Relaxed structures: Ca2In3GaTe8

Biaxial strain was applied to Ca2In3GaTe8 in the (010) plane. Positive strain is tensile. Indices refer to the conventional cell of the ordered crystal (Pm). The atoms and the rest of the lattice relaxed, so that the only stress is the imposed one.

Ca2In3GaTe8 (Pm), relaxed in HSE06 (our DFT code):
{"group": "Pm", "cell": {"a": 6.738, "b": 11.59, "c": 6.817, "beta": 116.9}, "sites": [["Ca", "2c", 0.0054, 0.2485, 0.0034], ["Ga", "1a", 0.7404, 0, 0.2701], ["In", "1a", 0.2686, 0, 0.7321], ["In", "1b", 0.2704, 0.5, 0.7278], ["In", "1b", 0.7196, 0.5, 0.2634], ["Te", "1a", 0.3128, 0, 0.1679], ["Te", "1a", 0.7275, 0, 0.8712], ["Te", "1b", 0.1511, 0.5, 0.2813], ["Te", "1b", 0.8405, 0.5, 0.7106], ["Te", "2c", 0.4958, 0.312, 0.9942], ["Te", "2c", 0.9833, 0.1794, 0.4903]]}

Ca2In3GaTe8 (Pm), relaxed in optPBE-vdW (VASP):
{"group": "Pm", "cell": {"a": 6.779, "b": 11.668, "c": 6.853, "beta": 116.37}, "sites": [["Ca", "2c", 0.0055, 0.2484, 0.0036], ["Ga", "1a", 0.7399, 0, 0.2716], ["In", "1a", 0.269, 0, 0.7303], ["In", "1b", 0.2726, 0.5, 0.7269], ["In", "1b", 0.7176, 0.5, 0.2635], ["Te", "1a", 0.3093, 0, 0.1718], ["Te", "1a", 0.7321, 0, 0.8692], ["Te", "1b", 0.1536, 0.5, 0.2766], ["Te", "1b", 0.839, 0.5, 0.7149], ["Te", "2c", 0.4961, 0.3086, 0.9933], ["Te", "2c", 0.9819, 0.1827, 0.4907]]}

Ca2In3GaTe8 (Pm), relaxed in HSEsol (our DFT code):
{"group": "Pm", "cell": {"a": 6.641, "b": 11.424, "c": 6.712, "beta": 116.69}, "sites": [["Ca", "2c", 0.0052, 0.2485, 0.0028], ["Ga", "1a", 0.7399, 0, 0.2705], ["In", "1a", 0.2676, 0, 0.7323], ["In", "1b", 0.271, 0.5, 0.7284], ["In", "1b", 0.7206, 0.5, 0.2624], ["Te", "1a", 0.3112, 0, 0.1715], ["Te", "1a", 0.7277, 0, 0.8684], ["Te", "1b", 0.1551, 0.5, 0.2803], ["Te", "1b", 0.8381, 0.5, 0.7113], ["Te", "2c", 0.4968, 0.3099, 0.9939], ["Te", "2c", 0.9824, 0.1813, 0.4907]]}

Ca2In3GaTe8 (Pm), relaxed in BLYP (SIESTA):
{"group": "Pm", "cell": {"a": 7.052, "b": 12.019, "c": 7.198, "beta": 117.43}, "sites": [["Ca", "2c", 0.0327, 0.2477, 0.0398], ["Ga", "1a", 0.7498, 0, 0.2471], ["In", "1a", 0.281, 0, 0.7093], ["In", "1b", 0.253, 0.5, 0.7352], ["In", "1b", 0.6979, 0.5, 0.2784], ["Te", "1a", 0.3206, 0, 0.1363], ["Te", "1a", 0.7408, 0, 0.8591], ["Te", "1b", 0.1238, 0.5, 0.2909], ["Te", "1b", 0.8313, 0.5, 0.7221], ["Te", "2c", 0.4757, 0.3144, 0.004], ["Te", "2c", 0.9924, 0.1775, 0.467]]}

Ca2In3GaTe8 (Pm), +1.2% biaxial strain in the (010) plane, relaxed in HSE06 (our DFT code):
{"group": "Pm", "cell": {"a": 6.819, "b": 11.518, "c": 6.899, "beta": 116.92}, "sites": [["Ca", "2c", 0.0071, 0.2486, 0.0054], ["Ga", "1a", 0.7401, 0, 0.2682], ["In", "1a", 0.2697, 0, 0.7309], ["In", "1b", 0.2688, 0.5, 0.7278], ["In", "1b", 0.7195, 0.5, 0.2655], ["Te", "1a", 0.314, 0, 0.1625], ["Te", "1a", 0.7267, 0, 0.873], ["Te", "1b", 0.1468, 0.5, 0.2835], ["Te", "1b", 0.843, 0.5, 0.7105], ["Te", "2c", 0.4947, 0.3125, 0.9951], ["Te", "2c", 0.9839, 0.1792, 0.4886]]}

Ca2In3GaTe8 (Pm), +1.2% biaxial strain in the (010) plane, relaxed in PBEsol (our DFT code):
{"group": "Pm", "cell": {"a": 6.696, "b": 11.318, "c": 6.769, "beta": 116.41}, "sites": [["Ca", "2c", 0.006, 0.2486, 0.0031], ["Ga", "1a", 0.7381, 0, 0.2695], ["In", "1a", 0.2676, 0, 0.731], ["In", "1b", 0.2723, 0.5, 0.7278], ["In", "1b", 0.7209, 0.5, 0.2648], ["Te", "1a", 0.3071, 0, 0.1699], ["Te", "1a", 0.7305, 0, 0.8689], ["Te", "1b", 0.1547, 0.5, 0.2775], ["Te", "1b", 0.8405, 0.5, 0.7163], ["Te", "2c", 0.4976, 0.3068, 0.9946], ["Te", "2c", 0.9805, 0.1843, 0.4894]]}

Ca2In3GaTe8 (Pm), +1.2% biaxial strain in the (010) plane, relaxed in r2SCAN (our DFT code):
{"group": "Pm", "cell": {"a": 6.835, "b": 11.554, "c": 6.913, "beta": 116.9}, "sites": [["Ca", "2c", 0.0068, 0.2485, 0.005], ["Ga", "1a", 0.7412, 0, 0.2684], ["In", "1a", 0.2697, 0, 0.7327], ["In", "1b", 0.2675, 0.5, 0.7274], ["In", "1b", 0.7199, 0.5, 0.264], ["Te", "1a", 0.3164, 0, 0.166], ["Te", "1a", 0.7269, 0, 0.8729], ["Te", "1b", 0.1482, 0.5, 0.2834], ["Te", "1b", 0.841, 0.5, 0.7088], ["Te", "2c", 0.4943, 0.3124, 0.994], ["Te", "2c", 0.9835, 0.179, 0.489]]}

Ca2In3GaTe8 (Pm), +1.2% biaxial strain in the (010) plane, relaxed in optPBE-vdW (VASP):
{"group": "Pm", "cell": {"a": 6.86, "b": 11.594, "c": 6.936, "beta": 116.36}, "sites": [["Ca", "2c", 0.0076, 0.2485, 0.006], ["Ga", "1a", 0.7399, 0, 0.2692], ["In", "1a", 0.2704, 0, 0.729], ["In", "1b", 0.2706, 0.5, 0.727], ["In", "1b", 0.7171, 0.5, 0.2662], ["Te", "1a", 0.3107, 0, 0.1664], ["Te", "1a", 0.7315, 0, 0.8702], ["Te", "1b", 0.1489, 0.5, 0.2787], ["Te", "1b", 0.8411, 0.5, 0.7155], ["Te", "2c", 0.4946, 0.3091, 0.9945], ["Te", "2c", 0.9827, 0.1824, 0.4884]]}

Ca2In3GaTe8 (Pm), +1.2% biaxial strain in the (010) plane, relaxed in BLYP (SIESTA):
{"group": "Pm", "cell": {"a": 7.135, "b": 11.972, "c": 7.287, "beta": 117.44}, "sites": [["Ca", "2c", 0.0401, 0.2477, 0.0473], ["Ga", "1a", 0.7503, 0, 0.2413], ["In", "1a", 0.2817, 0, 0.7056], ["In", "1b", 0.249, 0.5, 0.7372], ["In", "1b", 0.6967, 0.5, 0.2813], ["Te", "1a", 0.3221, 0, 0.1291], ["Te", "1a", 0.7398, 0, 0.8574], ["Te", "1b", 0.1191, 0.5, 0.2947], ["Te", "1b", 0.8316, 0.5, 0.7225], ["Te", "2c", 0.4724, 0.3152, 0.0064], ["Te", "2c", 0.9924, 0.177, 0.4617]]}

Ca2In3GaTe8 (Pm), +2.4% biaxial strain in the (010) plane, relaxed in HSE06 (our DFT code):
{"group": "Pm", "cell": {"a": 6.9, "b": 11.454, "c": 6.981, "beta": 116.92}, "sites": [["Ca", "2c", 0.0113, 0.2486, 0.0114], ["Ga", "1a", 0.7408, 0, 0.2635], ["In", "1a", 0.2711, 0, 0.7274], ["In", "1b", 0.2657, 0.5, 0.7293], ["In", "1b", 0.718, 0.5, 0.2687], ["Te", "1a", 0.3161, 0, 0.1552], ["Te", "1a", 0.726, 0, 0.8719], ["Te", "1b", 0.1415, 0.5, 0.2871], ["Te", "1b", 0.8442, 0.5, 0.7115], ["Te", "2c", 0.4921, 0.3131, 0.9973], ["Te", "2c", 0.9849, 0.1788, 0.484]]}

Ca2In3GaTe8 (Pm), +2.4% biaxial strain in the (010) plane, relaxed in PBEsol (our DFT code):
{"group": "Pm", "cell": {"a": 6.776, "b": 11.248, "c": 6.849, "beta": 116.41}, "sites": [["Ca", "2c", 0.007, 0.2487, 0.0041], ["Ga", "1a", 0.7375, 0, 0.2681], ["In", "1a", 0.2684, 0, 0.7303], ["In", "1b", 0.2713, 0.5, 0.7275], ["In", "1b", 0.7214, 0.5, 0.2669], ["Te", "1a", 0.3078, 0, 0.1649], ["Te", "1a", 0.7294, 0, 0.8714], ["Te", "1b", 0.1508, 0.5, 0.2793], ["Te", "1b", 0.8438, 0.5, 0.7163], ["Te", "2c", 0.4971, 0.3074, 0.9955], ["Te", "2c", 0.9808, 0.184, 0.4881]]}

Ca2In3GaTe8 (Pm), +2.4% biaxial strain in the (010) plane, relaxed in r2SCAN (our DFT code):
{"group": "Pm", "cell": {"a": 6.916, "b": 11.488, "c": 6.995, "beta": 116.9}, "sites": [["Ca", "2c", 0.0117, 0.2485, 0.0116], ["Ga", "1a", 0.7422, 0, 0.2636], ["In", "1a", 0.2714, 0, 0.7292], ["In", "1b", 0.2638, 0.5, 0.7289], ["In", "1b", 0.718, 0.5, 0.2672], ["Te", "1a", 0.3186, 0, 0.1587], ["Te", "1a", 0.7265, 0, 0.8716], ["Te", "1b", 0.1426, 0.5, 0.287], ["Te", "1b", 0.8415, 0.5, 0.7098], ["Te", "2c", 0.4911, 0.313, 0.9962], ["Te", "2c", 0.9848, 0.1787, 0.4843]]}

Ca2In3GaTe8 (Pm), +2.4% biaxial strain in the (010) plane, relaxed in optPBE-vdW (VASP):
{"group": "Pm", "cell": {"a": 6.942, "b": 11.525, "c": 7.019, "beta": 116.36}, "sites": [["Ca", "2c", 0.0096, 0.2486, 0.0088], ["Ga", "1a", 0.7401, 0, 0.2669], ["In", "1a", 0.2714, 0, 0.7276], ["In", "1b", 0.2688, 0.5, 0.7271], ["In", "1b", 0.7167, 0.5, 0.2682], ["Te", "1a", 0.312, 0, 0.1611], ["Te", "1a", 0.7308, 0, 0.8713], ["Te", "1b", 0.1447, 0.5, 0.2809], ["Te", "1b", 0.8433, 0.5, 0.7157], ["Te", "2c", 0.4931, 0.3096, 0.9956], ["Te", "2c", 0.9833, 0.1822, 0.4861]]}

Ca2In3GaTe8 (Pm), +2.4% biaxial strain in the (010) plane, relaxed in BLYP (SIESTA):
{"group": "Pm", "cell": {"a": 7.219, "b": 11.941, "c": 7.373, "beta": 117.44}, "sites": [["Ca", "2c", 0.0476, 0.2476, 0.054], ["Ga", "1a", 0.7516, 0, 0.2375], ["In", "1a", 0.2832, 0, 0.7037], ["In", "1b", 0.2436, 0.5, 0.7383], ["In", "1b", 0.6946, 0.5, 0.2825], ["Te", "1a", 0.324, 0, 0.1235], ["Te", "1a", 0.7391, 0, 0.8574], ["Te", "1b", 0.1134, 0.5, 0.2973], ["Te", "1b", 0.8302, 0.5, 0.7212], ["Te", "2c", 0.4685, 0.316, 0.0078], ["Te", "2c", 0.9941, 0.1763, 0.4576]]}

Ca2In3GaTe8 (Pm), +3.6% biaxial strain in the (010) plane, relaxed in HSE06 (our DFT code):
{"group": "Pm", "cell": {"a": 6.981, "b": 11.401, "c": 7.063, "beta": 116.92}, "sites": [["Ca", "2c", 0.018, 0.2486, 0.021], ["Ga", "1a", 0.7418, 0, 0.2564], ["In", "1a", 0.2725, 0, 0.7221], ["In", "1b", 0.2615, 0.5, 0.7321], ["In", "1b", 0.7158, 0.5, 0.2726], ["Te", "1a", 0.3186, 0, 0.1462], ["Te", "1a", 0.7254, 0, 0.8684], ["Te", "1b", 0.1356, 0.5, 0.2921], ["Te", "1b", 0.8442, 0.5, 0.7132], ["Te", "2c", 0.4881, 0.3138, 0.0006], ["Te", "2c", 0.9862, 0.1783, 0.4768]]}

Ca2In3GaTe8 (Pm), +3.6% biaxial strain in the (010) plane, relaxed in PBEsol (our DFT code):
{"group": "Pm", "cell": {"a": 6.855, "b": 11.183, "c": 6.929, "beta": 116.41}, "sites": [["Ca", "2c", 0.0087, 0.2488, 0.0067], ["Ga", "1a", 0.7372, 0, 0.2656], ["In", "1a", 0.2689, 0, 0.7288], ["In", "1b", 0.27, 0.5, 0.728], ["In", "1b", 0.7217, 0.5, 0.2692], ["Te", "1a", 0.3088, 0, 0.1591], ["Te", "1a", 0.7281, 0, 0.8725], ["Te", "1b", 0.1468, 0.5, 0.2818], ["Te", "1b", 0.8467, 0.5, 0.7166], ["Te", "2c", 0.4961, 0.3079, 0.9968], ["Te", "2c", 0.981, 0.1837, 0.4858]]}

Ca2In3GaTe8 (Pm), +3.6% biaxial strain in the (010) plane, relaxed in r2SCAN (our DFT code):
{"group": "Pm", "cell": {"a": 6.997, "b": 11.432, "c": 7.077, "beta": 116.9}, "sites": [["Ca", "2c", 0.0188, 0.2484, 0.0214], ["Ga", "1a", 0.7436, 0, 0.2568], ["In", "1a", 0.273, 0, 0.7242], ["In", "1b", 0.2592, 0.5, 0.7313], ["In", "1b", 0.7153, 0.5, 0.2707], ["Te", "1a", 0.3213, 0, 0.1503], ["Te", "1a", 0.7262, 0, 0.8683], ["Te", "1b", 0.1365, 0.5, 0.2915], ["Te", "1b", 0.841, 0.5, 0.7112], ["Te", "2c", 0.4868, 0.3136, 0.999], ["Te", "2c", 0.9864, 0.1783, 0.4775]]}

Ca2In3GaTe8 (Pm), +3.6% biaxial strain in the (010) plane, relaxed in optPBE-vdW (VASP):
{"group": "Pm", "cell": {"a": 7.023, "b": 11.467, "c": 7.101, "beta": 116.36}, "sites": [["Ca", "2c", 0.0158, 0.2486, 0.0177], ["Ga", "1a", 0.7414, 0, 0.2598], ["In", "1a", 0.273, 0, 0.7227], ["In", "1b", 0.2645, 0.5, 0.7299], ["In", "1b", 0.7145, 0.5, 0.2723], ["Te", "1a", 0.3145, 0, 0.1525], ["Te", "1a", 0.7305, 0, 0.8677], ["Te", "1b", 0.1389, 0.5, 0.2856], ["Te", "1b", 0.8433, 0.5, 0.7178], ["Te", "2c", 0.4892, 0.3102, 0.9987], ["Te", "2c", 0.9847, 0.1818, 0.4794]]}

Ca2In3GaTe8 (Pm), +3.6% biaxial strain in the (010) plane, relaxed in HSEsol (our DFT code):
{"group": "Pm", "cell": {"a": 6.879, "b": 11.222, "c": 6.955, "beta": 116.7}, "sites": [["Ca", "2c", 0.0107, 0.2488, 0.0105], ["Ga", "1a", 0.7388, 0, 0.2632], ["In", "1a", 0.2701, 0, 0.7279], ["In", "1b", 0.2666, 0.5, 0.729], ["In", "1b", 0.7206, 0.5, 0.2694], ["Te", "1a", 0.3145, 0, 0.1548], ["Te", "1a", 0.7242, 0, 0.8721], ["Te", "1b", 0.143, 0.5, 0.2875], ["Te", "1b", 0.8463, 0.5, 0.7119], ["Te", "2c", 0.4939, 0.3116, 0.9975], ["Te", "2c", 0.9834, 0.1804, 0.4841]]}

Ca2In3GaTe8 (Pm), +3.6% biaxial strain in the (010) plane, relaxed in BLYP (SIESTA):
{"group": "Pm", "cell": {"a": 7.304, "b": 11.895, "c": 7.46, "beta": 117.44}, "sites": [["Ca", "2c", 0.054, 0.2476, 0.0594], ["Ga", "1a", 0.7518, 0, 0.2344], ["In", "1a", 0.2833, 0, 0.7018], ["In", "1b", 0.2396, 0.5, 0.7391], ["In", "1b", 0.6942, 0.5, 0.2833], ["Te", "1a", 0.3254, 0, 0.1187], ["Te", "1a", 0.7376, 0, 0.8586], ["Te", "1b", 0.11, 0.5, 0.3], ["Te", "1b", 0.8302, 0.5, 0.7193], ["Te", "2c", 0.4652, 0.3167, 0.0092], ["Te", "2c", 0.9947, 0.176, 0.4538]]}

Ca2In3GaTe8 (Pm), +3.6% biaxial strain in the (010) plane, other dimensions held, relaxed in HSE06 (our DFT code):
{"group": "Pm", "cell": {"a": 6.981, "b": 11.588, "c": 7.063, "beta": 116.92}, "sites": [["Ca", "2c", 0.0212, 0.2484, 0.0256], ["Ga", "1a", 0.7437, 0, 0.2539], ["In", "1a", 0.2743, 0, 0.7187], ["In", "1b", 0.2592, 0.5, 0.7339], ["In", "1b", 0.7122, 0.5, 0.2734], ["Te", "1a", 0.3204, 0, 0.1426], ["Te", "1a", 0.7274, 0, 0.8664], ["Te", "1b", 0.132, 0.5, 0.2932], ["Te", "1b", 0.842, 0.5, 0.7142], ["Te", "2c", 0.4853, 0.3158, 0.0019], ["Te", "2c", 0.9879, 0.1761, 0.4742]]}

Ca2In3GaTe8 (Pm), +3.6% biaxial strain in the (010) plane, other dimensions held, relaxed in PBEsol (our DFT code):
{"group": "Pm", "cell": {"a": 6.855, "b": 11.392, "c": 6.929, "beta": 116.41}, "sites": [["Ca", "2c", 0.0077, 0.2487, 0.0063], ["Ga", "1a", 0.7378, 0, 0.267], ["In", "1a", 0.2692, 0, 0.728], ["In", "1b", 0.2712, 0.5, 0.7282], ["In", "1b", 0.7202, 0.5, 0.2684], ["Te", "1a", 0.3089, 0, 0.1578], ["Te", "1a", 0.7292, 0, 0.8745], ["Te", "1b", 0.1449, 0.5, 0.2809], ["Te", "1b", 0.8481, 0.5, 0.7165], ["Te", "2c", 0.4959, 0.3102, 0.9969], ["Te", "2c", 0.9816, 0.1813, 0.4861]]}

Ca2In3GaTe8 (Pm), +3.6% biaxial strain in the (010) plane, other dimensions held, relaxed in r2SCAN (our DFT code):
{"group": "Pm", "cell": {"a": 6.997, "b": 11.626, "c": 7.077, "beta": 116.9}, "sites": [["Ca", "2c", 0.0221, 0.2482, 0.0264], ["Ga", "1a", 0.7455, 0, 0.254], ["In", "1a", 0.2746, 0, 0.7207], ["In", "1b", 0.2569, 0.5, 0.7332], ["In", "1b", 0.7118, 0.5, 0.2716], ["Te", "1a", 0.3231, 0, 0.1464], ["Te", "1a", 0.7281, 0, 0.8661], ["Te", "1b", 0.1329, 0.5, 0.2927], ["Te", "1b", 0.8388, 0.5, 0.7121], ["Te", "2c", 0.484, 0.3156, 0.0005], ["Te", "2c", 0.9881, 0.176, 0.4746]]}

Ca2In3GaTe8 (Pm), +3.6% biaxial strain in the (010) plane, other dimensions held, relaxed in optPBE-vdW (VASP):
{"group": "Pm", "cell": {"a": 7.023, "b": 11.668, "c": 7.101, "beta": 116.36}, "sites": [["Ca", "2c", 0.0179, 0.2485, 0.0211], ["Ga", "1a", 0.743, 0, 0.258], ["In", "1a", 0.2747, 0, 0.7197], ["In", "1b", 0.2629, 0.5, 0.7316], ["In", "1b", 0.7115, 0.5, 0.273], ["Te", "1a", 0.3158, 0, 0.1489], ["Te", "1a", 0.7326, 0, 0.8667], ["Te", "1b", 0.1356, 0.5, 0.2865], ["Te", "1b", 0.8419, 0.5, 0.7187], ["Te", "2c", 0.487, 0.3123, 0.0001], ["Te", "2c", 0.9862, 0.1795, 0.4772]]}

Ca2In3GaTe8 (Pm), +3.6% biaxial strain in the (010) plane, other dimensions held, relaxed in BLYP (SIESTA):
{"group": "Pm", "cell": {"a": 7.304, "b": 12.02, "c": 7.46, "beta": 117.44}, "sites": [["Ca", "2c", 0.0574, 0.247, 0.0626], ["Ga", "1a", 0.7529, 0, 0.2334], ["In", "1a", 0.2844, 0, 0.701], ["In", "1b", 0.2366, 0.5, 0.7393], ["In", "1b", 0.6925, 0.5, 0.2826], ["Te", "1a", 0.3267, 0, 0.1179], ["Te", "1a", 0.7384, 0, 0.8578], ["Te", "1b", 0.1084, 0.5, 0.3004], ["Te", "1b", 0.8273, 0.5, 0.718], ["Te", "2c", 0.4636, 0.3181, 0.0087], ["Te", "2c", 0.9954, 0.1744, 0.4535]]}
